Relaxed structures: Sc2InGaO6

Biaxial strain was applied to Sc2InGaO6 in the (10-10) plane. Positive strain is tensile. The atoms and the rest of the lattice relaxed, so that the only stress is the imposed one.

Sc2InGaO6 (R3), -0.75% biaxial strain in the (10-10) plane, relaxed in PBE (Quantum ESPRESSO):
10
Lattice="-2.6463 4.7396 1.5544 2.6466 4.7396 1.555 -0.0003 4.7349 -3.0951" pbc="T T T"
O 0.81 8.268 -1.777
O -0.99 5.959 -1.606
O 1.873 5.965 -0.061
Ga -0.003 2.077 -0.004
Sc -0.003 5.083 0.012
In 0.006 9.094 0.003
Sc 0.002 12.136 0.018
O -1.929 8.263 0.19
O 1.112 8.262 1.609
O -0.878 5.964 1.686

Sc2InGaO6 (R3), -1.5% biaxial strain in the (10-10) plane, relaxed in PBE (Quantum ESPRESSO):
10
Lattice="-2.6262 4.7051 1.5689 2.6267 4.7051 1.5699 -0.0006 4.6966 -3.1128" pbc="T T T"
O 0.801 8.209 -1.785
O -0.979 5.91 -1.614
O 1.861 5.92 -0.058
Ga -0.006 2.058 -0.008
Sc -0.006 5.05 0.023
In 0.011 9.021 0.004
Sc 0.005 12.051 0.034
O -1.916 8.2 0.202
O 1.1 8.197 1.624
O -0.87 5.918 1.707

Sc2InGaO6 (R3), -2.25% biaxial strain in the (10-10) plane, relaxed in PBE (Quantum ESPRESSO):
10
Lattice="-2.6061 4.6703 1.5828 2.6068 4.6703 1.5841 -0.0008 4.6587 -3.1319" pbc="T T T"
O 0.793 8.15 -1.796
O -0.967 5.862 -1.623
O 1.85 5.876 -0.057
Ga -0.01 2.039 -0.011
Sc -0.01 5.018 0.032
In 0.017 8.947 0.004
Sc 0.007 11.966 0.048
O -1.905 8.136 0.213
O 1.086 8.131 1.638
O -0.862 5.872 1.727

Sc2InGaO6 (R3), -2.25% biaxial strain in the (10-10) plane, other dimensions held, relaxed in PBE (Quantum ESPRESSO):
10
Lattice="-2.6064 4.6664 1.5395 2.6064 4.6664 1.5395 0 4.6664 -3.0789" pbc="T T T"
O 0.795 8.146 -1.778
O -0.97 5.867 -1.606
O 1.851 5.871 -0.068
Ga -0.005 2.046 -0.008
Sc -0.006 5.019 0.01
In 0.008 8.953 -0.01
Sc 0.004 11.96 0.009
O -1.903 8.136 0.186
O 1.092 8.132 1.588
O -0.866 5.866 1.676
